Monoclinic ZrWSe4 from first principles

The starting structure is that of ZrO2 (P2_1/c), with O replaced by Se and half of the Zr replaced by W in one ordered arrangement.

Structure relaxed by r2SCAN in the program VASP. Also run on that structure: PW91 (GPAW). Relaxed separately: PBE (VASP) and the machine-learned potential PET-MAD-S 1.6.

Computing times, on virtual CPUs of a shared server
Method | k-points | One run
r2SCAN (VASP) | 5×5×5 | not given
r2SCAN (GPAW) | 5×5×5 | 3.7 min on 8 CPUs
PBE (VASP) | 5×5×5 | not given
PW91 (GPAW) | 5×5×5 | 2.7 min on 4 CPUs
PET-MAD-S 1.6 | n/a | under 1 s on 1 CPU
One run is the wall time to compute the 12-atom cell from scratch, at fixed geometry with those k-points, plus any analysis of its bands, orbitals and charges, which differs between methods.

The density of states is a broadened average over interpolated bands, and can be 20% or more from the value at the Fermi level itself.

The crystal is monoclinic, Pc (No. 7), with a = 6.410 Å, b = 6.381 Å, c = 6.711 Å, β = 100.6°. Its sites are Se 2a (0.083, 0.068, 0.368), 2a (0.554, 0.003, 0.013), 2a (0.426, 0.511, 0.476), 2a (0.945, 0.587, 0.151); Zr 2a (0.708, 0.314, 0.286); W 2a (0.283, 0.188, 0.707).

Property | r2SCAN | PBE | PET-MAD-S 1.6 | PW91
Formation energy (eV/atom) | −0.679 | −0.552 | −0.706 | n/a
Volume per atom (Å³) | 22.49 | 22.72 | 22.25 | n/a
Bulk modulus (GPa) | n/a | n/a | 90 | n/a
Density of states within 0.4 eV of E_F (states/eV per atom) | 0.44 | 0.52 | n/a | 0.51

It has no band gap in r2SCAN, and the states at the Fermi level are mainly W d. The tight-binding model GFN1-xTB disagrees on the density of states within 0.4 eV of E_F, giving 0.87 states/eV per atom.

At 0 K, PET-MAD-S 1.6 finds no imaginary vibration at the zone centre.